Relaxed structures: CuGeO3

One point defect at a time was put into a sheet of CuGeO3: O vacancy (site 2 of 3); Ge vacancy; Cu vacancy. The perfect cell has 30 atoms. Its lattice was held, and the atoms relaxed.

A sheet of CuGeO3, spin-polarized, relaxed in r2SCAN:
30
Lattice="4.2493 5.6533 0 -6.4733 2.8484 0 0 0 19.2801" pbc="T T F"
O -2.453 2.386 6.506
O -3.195 5.22 6.506
O 2.537 5.205 6.506
Ge -1.772 1.05 7.418
Ge -2.514 3.884 7.418
Ge -3.255 6.718 7.418
O -0.152 1.474 7.963
O -0.893 4.308 7.963
O -1.634 7.142 7.963
O -3.507 3.624 8.87
O 2.225 3.61 8.87
O 1.484 6.444 8.87
Cu -5.73 3.043 9.121
Cu 0.002 3.028 9.121
Cu -0.739 5.862 9.121
Cu -2.769 2.303 10.159
Cu -3.51 5.137 10.159
Cu 2.221 5.123 10.159
O 0.74 1.707 10.411
O -0.002 4.541 10.411
O -0.743 7.375 10.411
O -1.874 1.024 11.317
O -2.616 3.858 11.317
O -3.357 6.691 11.317
Ge -0.254 1.448 11.863
Ge -0.995 4.281 11.863
Ge -1.736 7.115 11.863
O -0.314 2.946 12.774
O -6.046 2.96 12.774
O -1.055 5.78 12.774

A sheet of CuGeO3, spin-polarized, relaxed in PBEsol:
30
Lattice="4.2556 5.6543 0 -6.4792 2.8462 0 0 0 19.2801" pbc="T T F"
O -2.443 2.388 6.495
O -3.184 5.222 6.495
O 2.554 5.209 6.495
Ge -1.759 1.053 7.427
Ge -2.5 3.887 7.427
Ge -3.242 6.72 7.427
O -0.122 1.482 7.959
O -0.863 4.315 7.959
O -1.604 7.149 7.959
O -3.514 3.622 8.878
O 2.224 3.609 8.878
O 1.483 6.443 8.878
Cu -5.756 3.035 9.135
Cu -0.018 3.023 9.135
Cu -0.759 5.856 9.135
Cu -2.75 2.308 10.145
Cu -3.492 5.141 10.145
Cu 2.246 5.129 10.145
O 0.745 1.709 10.402
O 0.004 4.542 10.402
O -0.737 7.376 10.402
O -1.905 1.015 11.321
O -2.646 3.849 11.321
O -3.388 6.682 11.321
Ge -0.268 1.444 11.853
Ge -1.009 4.277 11.853
Ge -1.75 7.111 11.853
O -0.326 2.942 12.785
O -6.064 2.955 12.785
O -1.067 5.776 12.785

A neutral O vacancy (site 2 of 3) in a sheet of CuGeO3, 30-atom cell, spin-polarized, not the ground state, relaxed in r2SCAN:
29
Lattice="4.2493 5.6533 0 -6.4733 2.8484 0 0 0 19.2801" pbc="T T F"
O 2.513 5.199 6.518
O -2.517 2.43 6.611
O -3.228 5.15 6.611
Ge -1.801 1.061 7.405
Ge -3.275 6.695 7.405
Ge -2.667 3.844 7.726
O -0.172 1.456 7.977
O -0.931 4.298 7.999
O -1.661 7.148 7.977
O 2.211 3.599 8.878
O 1.466 6.447 8.878
Cu -5.784 3.029 9.13
Cu 0.013 3.038 9.097
Cu -0.725 5.859 9.097
Cu -2.768 2.314 10.105
Cu -3.504 5.129 10.105
Cu 2.234 5.126 10.151
O 0.808 1.703 10.382
O 0.028 4.549 10.399
O -0.686 7.413 10.382
O -2.615 3.858 11.2
O -1.81 1.028 11.285
O -3.299 6.719 11.285
Ge -0.2 1.453 11.837
Ge -0.996 4.281 11.813
Ge -1.687 7.137 11.837
O -0.321 2.954 12.738
O -1.057 5.769 12.738
O -5.976 2.978 12.759

A neutral O vacancy (site 2 of 3) in a sheet of CuGeO3, 30-atom cell, spin-polarized, not the ground state, relaxed in PBEsol (doubtful):
29
Lattice="4.2556 5.6543 0 -6.4792 2.8462 0 0 0 19.2801" pbc="T T F"
O 2.519 5.2 6.516
O -2.547 2.451 6.668
O -3.244 5.116 6.668
Ge -1.78 1.061 7.434
Ge -3.255 6.704 7.434
Ge -2.59 3.863 7.782
O -0.13 1.466 7.956
O -0.87 4.313 8.008
O -1.619 7.158 7.956
O 2.232 3.585 8.9
O 1.478 6.467 8.9
Cu 0.013 3.021 9.132
Cu -0.733 5.872 9.132
Cu -5.826 3.017 9.158
Cu -2.736 2.396 9.962
Cu -3.436 5.072 9.962
Cu 2.245 5.128 10.179
O 0.782 1.696 10.376
O 0.064 4.558 10.385
O -0.711 7.405 10.376
O -2.617 3.857 11.137
O -1.871 1.017 11.295
O -3.357 6.697 11.295
Ge -0.254 1.434 11.837
Ge -1.001 4.279 11.787
Ge -1.743 7.126 11.837
O -0.351 2.952 12.742
O -1.085 5.755 12.742
O -5.987 2.975 12.77

A neutral Ge vacancy in a sheet of CuGeO3, 30-atom cell, spin-polarized, not the ground state, relaxed in r2SCAN:
29
Lattice="4.2493 5.6533 0 -6.4733 2.8484 0 0 0 19.2801" pbc="T T F"
O -2.832 2.065 6.621
O -3.682 5.315 6.621
O 2.917 5.305 6.625
Cu -3.282 3.683 7.156
Ge -1.688 1.125 7.486
Ge -3.145 6.694 7.486
O -0.183 1.823 8.01
O -1.49 6.822 8.01
O -1.014 4.277 8.23
O -3.68 3.579 8.926
O 2.264 3.742 8.97
O 1.583 6.348 8.97
Cu -0.175 3.086 9.28
Cu -0.865 5.726 9.28
Cu -2.972 2.271 10.138
Cu -3.703 5.067 10.138
Cu 2.325 5.15 10.154
O 0.666 1.945 10.505
O -0.195 4.491 10.545
O -0.691 7.132 10.505
O -1.916 0.952 11.304
O -2.857 3.794 11.337
O -3.429 6.734 11.304
Ge -0.3 1.455 11.868
Ge -1.773 7.087 11.868
Ge -1.272 4.209 11.982
O -6.038 2.962 12.732
O -0.61 2.868 12.886
O -1.352 5.702 12.886

A neutral Ge vacancy in a sheet of CuGeO3, 30-atom cell, spin-polarized, not the ground state, relaxed in PBEsol (doubtful):
29
Lattice="4.2556 5.6543 0 -6.4792 2.8462 0 0 0 19.2801" pbc="T T F"
O 2.867 5.291 6.624
O -2.939 2.03 6.682
O -3.793 5.291 6.682
Cu -3.358 3.663 7.192
Ge -1.706 1.131 7.492
Ge -3.157 6.679 7.492
O -0.179 1.842 7.945
O -1.478 6.806 7.945
O -0.835 4.323 8.138
O -3.449 3.639 9.011
O 2.268 3.73 9.004
O 1.581 6.359 9.004
Cu -0.157 3.087 9.243
Cu -0.849 5.732 9.243
Cu -2.892 2.246 10.172
Cu -3.645 5.126 10.172
Cu 2.298 5.142 10.196
O 0.641 1.909 10.456
O -0.174 4.495 10.51
O -0.729 7.15 10.456
O -2.872 3.79 11.31
O -1.978 0.945 11.363
O -3.485 6.708 11.363
Ge -0.312 1.451 11.842
Ge -1.785 7.083 11.842
Ge -1.254 4.213 11.952
O -6.062 2.955 12.733
O -0.608 2.871 12.881
O -1.348 5.7 12.881

A neutral Cu vacancy in a sheet of CuGeO3, 30-atom cell, spin-polarized, not the ground state, relaxed in r2SCAN:
29
Lattice="4.2493 5.6533 0 -6.4733 2.8484 0 0 0 19.2801" pbc="T T F"
O -2.3 2.423 6.46
O 2.689 5.249 6.46
O -3.258 5.203 6.632
Ge -1.611 1.092 7.357
Ge -2.507 3.858 7.474
Ge -3.262 6.744 7.474
O -0.006 1.512 7.945
O -0.892 4.332 8.019
O -1.622 7.122 8.019
O -3.493 3.379 8.844
O 2.118 3.83 8.844
O 1.632 6.482 8.864
Cu -5.631 3.067 9.14
Cu 0.1 3.056 9.14
Cu -0.834 5.837 9.196
Cu -2.683 2.289 10.096
Cu 2.29 5.177 10.096
O 0.722 1.703 10.384
O -0.088 4.561 10.43
O -0.809 7.315 10.43
O -1.864 1.026 11.245
O -2.676 3.623 11.313
O 2.949 4.018 11.313
Ge -1.128 4.218 11.845
Ge -1.884 7.105 11.845
Ge -0.195 1.463 11.86
O -0.315 2.947 12.768
O -6.046 2.959 12.768
O -1.325 5.709 12.751

A neutral Cu vacancy in a sheet of CuGeO3, 30-atom cell, spin-polarized, not the ground state, relaxed in PBEsol:
29
Lattice="4.2556 5.6543 0 -6.4792 2.8462 0 0 0 19.2801" pbc="T T F"
O -2.247 2.439 6.444
O 2.75 5.261 6.444
O -3.228 5.21 6.581
Ge -1.607 1.093 7.379
Ge -2.527 3.86 7.477
Ge -3.278 6.731 7.477
O 0.025 1.52 7.956
O -0.892 4.358 8.047
O -1.609 7.097 8.047
O -3.531 3.389 8.83
O 2.095 3.804 8.83
O 1.634 6.482 8.868
Cu 0.076 3.048 9.149
Cu -5.662 3.059 9.149
Cu -0.868 5.828 9.215
Cu -2.685 2.309 10.093
Cu 2.304 5.16 10.093
O 0.742 1.708 10.364
O -0.111 4.576 10.404
O -0.821 7.289 10.404
O -1.875 1.023 11.24
O -2.708 3.641 11.337
O 2.936 3.987 11.337
Ge -0.212 1.458 11.843
Ge -1.155 4.217 11.858
Ge -1.907 7.091 11.858
O -6.013 2.965 12.756
O -0.276 2.958 12.756
O -1.279 5.72 12.777
